Relaxed structures: In3AlN3Sb

In In3AlN3Sb, every In atom was replaced by Ga or As. Each began in the structure of In3AlN3Sb, and the atoms and the lattice relaxed within its symmetry.

In3AlN3Sb (Cm), relaxed in r2SCAN-L (VASP):
{"group": "Cm", "cell": {"a": 7.661, "b": 7.453, "c": 6.13, "beta": 125.39}, "sites": [["Al", "2a", 0.3193, 0.5, 0.5485], ["In", "2a", 0.2183, 0, 0.5194], ["In", "4b", 0.2215, 0.2904, 0.9602], ["N", "2a", 0.3687, 0.5, 0.2808], ["N", "4b", 0.3706, 0.2745, 0.7324], ["Sb", "2a", 0.4095, 0, 0.2661]]}

In3AlN3Sb (Cm), relaxed in HSE12s+SOC (our DFT code):
{"group": "Cm", "cell": {"a": 7.6, "b": 7.414, "c": 6.065, "beta": 125.63}, "sites": [["Al", "2a", 0.3196, 0.5, 0.5485], ["In", "2a", 0.2183, 0, 0.5204], ["In", "4b", 0.2218, 0.2901, 0.9602], ["N", "2a", 0.3688, 0.5, 0.2777], ["N", "4b", 0.3709, 0.2725, 0.7335], ["Sb", "2a", 0.4079, 0, 0.2659]]}

Ga3AlN3Sb (Cm), relaxed in r2SCAN (our DFT code):
{"group": "Cm", "cell": {"a": 7.064, "b": 6.989, "c": 5.851, "beta": 126.39}, "sites": [["Al", "2a", 0.3176, 0.5, 0.5441], ["Ga", "2a", 0.2221, 0, 0.5285], ["Ga", "4b", 0.2309, 0.293, 0.9647], ["N", "2a", 0.3709, 0.5, 0.2593], ["N", "4b", 0.3734, 0.2554, 0.7431], ["Sb", "2a", 0.3809, 0, 0.2525]]}

Ga3AlN3Sb (Cm), relaxed in PBEsol (our DFT code):
{"group": "Cm", "cell": {"a": 7.078, "b": 7.006, "c": 5.819, "beta": 126.82}, "sites": [["Al", "2a", 0.3204, 0.5, 0.5471], ["Ga", "2a", 0.2216, 0, 0.5297], ["Ga", "4b", 0.2299, 0.2943, 0.9628], ["N", "2a", 0.3707, 0.5, 0.2588], ["N", "4b", 0.3733, 0.2545, 0.7431], ["Sb", "2a", 0.3809, 0, 0.2526]]}

Ga3AlN3Sb (Cm), relaxed in HSE06 (our DFT code):
{"group": "Cm", "cell": {"a": 7.065, "b": 7.0, "c": 5.829, "beta": 126.56}, "sites": [["Al", "2a", 0.318, 0.5, 0.5447], ["Ga", "2a", 0.222, 0, 0.529], ["Ga", "4b", 0.2305, 0.2929, 0.9642], ["N", "2a", 0.3708, 0.5, 0.2585], ["N", "4b", 0.3734, 0.2552, 0.7433], ["Sb", "2a", 0.3813, 0, 0.2527]]}

Ga3AlN3Sb (Cm), relaxed in HSE12s+SOC (our DFT code):
{"group": "Cm", "cell": {"a": 7.043, "b": 6.98, "c": 5.809, "beta": 126.58}, "sites": [["Al", "2a", 0.318, 0.5, 0.5447], ["Ga", "2a", 0.2221, 0, 0.5294], ["Ga", "4b", 0.2305, 0.293, 0.964], ["N", "2a", 0.3709, 0.5, 0.2584], ["N", "4b", 0.3734, 0.2552, 0.7435], ["Sb", "2a", 0.3812, 0, 0.2526]]}

As3AlN3Sb (Cm), unstable to distortion according to a learned potential, relaxed in PBEsol (our DFT code):
{"group": "Cm", "cell": {"a": 7.173, "b": 7.673, "c": 5.429, "beta": 119.89}, "sites": [["Al", "2a", 0.3111, 0.5, 0.5335], ["As", "2a", 0.2568, 0, 0.5867], ["As", "4b", 0.2318, 0.3202, 0.9711], ["N", "2a", 0.4594, 0.5, 0.3295], ["N", "4b", 0.3153, 0.291, 0.71], ["Sb", "2a", 0.3785, 0, 0.1881]]}

As3AlN3Sb (Cm), unstable to distortion according to a learned potential, relaxed in r2SCAN-L (VASP):
{"group": "Cm", "cell": {"a": 7.177, "b": 7.847, "c": 5.587, "beta": 118.83}, "sites": [["Al", "2a", 0.3058, 0.5, 0.5327], ["As", "2a", 0.2488, 0, 0.5712], ["As", "4b", 0.2343, 0.3152, 0.9659], ["N", "2a", 0.4627, 0.5, 0.3481], ["N", "4b", 0.3179, 0.2989, 0.7146], ["Sb", "2a", 0.3783, 0, 0.1872]]}

As3AlN3Sb (Cm), unstable to distortion according to a learned potential, relaxed in HSE06 (our DFT code):
{"group": "Cm", "cell": {"a": 7.242, "b": 7.696, "c": 5.423, "beta": 119.45}, "sites": [["Al", "2a", 0.3077, 0.5, 0.5307], ["As", "2a", 0.2512, 0, 0.5812], ["As", "4b", 0.2378, 0.3186, 0.9728], ["N", "2a", 0.461, 0.5, 0.3338], ["N", "4b", 0.3128, 0.2933, 0.7092], ["Sb", "2a", 0.3788, 0, 0.1903]]}

As3AlN3Sb (Cm), unstable to distortion according to a learned potential, relaxed in HSE12s+SOC (our DFT code):
{"group": "Cm", "cell": {"a": 7.244, "b": 7.67, "c": 5.397, "beta": 119.46}, "sites": [["Al", "2a", 0.3079, 0.5, 0.5306], ["As", "2a", 0.2501, 0, 0.5808], ["As", "4b", 0.2389, 0.3191, 0.9735], ["N", "2a", 0.4609, 0.5, 0.3333], ["N", "4b", 0.3121, 0.2936, 0.709], ["Sb", "2a", 0.379, 0, 0.1902]]}

Ga3AlN3Sb (Cm), held on the lattice of In3AlN3Sb, relaxed in r2SCAN (our DFT code):
{"group": "Cm", "cell": {"a": 7.639, "b": 7.441, "c": 6.117, "beta": 125.5}, "sites": [["Al", "2a", 0.2948, 0.5, 0.5275], ["Ga", "2a", 0.2198, 0, 0.5366], ["Ga", "4b", 0.282, 0.2943, 0.9909], ["N", "2a", 0.3755, 0.5, 0.2611], ["N", "4b", 0.3386, 0.2664, 0.7217], ["Sb", "2a", 0.3687, 0, 0.2496]]}

Ga3AlN3Sb (Cm), held on the lattice of In3AlN3Sb, relaxed in PBEsol (our DFT code):
{"group": "Cm", "cell": {"a": 7.645, "b": 7.436, "c": 6.079, "beta": 125.86}, "sites": [["Al", "2a", 0.3037, 0.5, 0.5327], ["Ga", "2a", 0.2197, 0, 0.5329], ["Ga", "4b", 0.2626, 0.2934, 0.9799], ["N", "2a", 0.3733, 0.5, 0.2598], ["N", "4b", 0.3516, 0.2632, 0.7308], ["Sb", "2a", 0.3749, 0, 0.2532]]}

Ga3AlN3Sb (Cm), held on the lattice of In3AlN3Sb, relaxed in HSE06 (our DFT code):
{"group": "Cm", "cell": {"a": 7.624, "b": 7.437, "c": 6.088, "beta": 125.63}, "sites": [["Al", "2a", 0.2943, 0.5, 0.5276], ["Ga", "2a", 0.2201, 0, 0.538], ["Ga", "4b", 0.2829, 0.2942, 0.9913], ["N", "2a", 0.3752, 0.5, 0.26], ["N", "4b", 0.3383, 0.2655, 0.7211], ["Sb", "2a", 0.3681, 0, 0.2496]]}

Ga3AlN3Sb (Cm), held on the lattice of In3AlN3Sb, relaxed in HSE12s+SOC (our DFT code):
{"group": "Cm", "cell": {"a": 7.601, "b": 7.414, "c": 6.065, "beta": 125.63}, "sites": [["Al", "2a", 0.2935, 0.5, 0.5271], ["Ga", "2a", 0.2203, 0, 0.5394], ["Ga", "4b", 0.2859, 0.2947, 0.993], ["N", "2a", 0.3761, 0.5, 0.2602], ["N", "4b", 0.3358, 0.2656, 0.7192], ["Sb", "2a", 0.3669, 0, 0.2489]]}
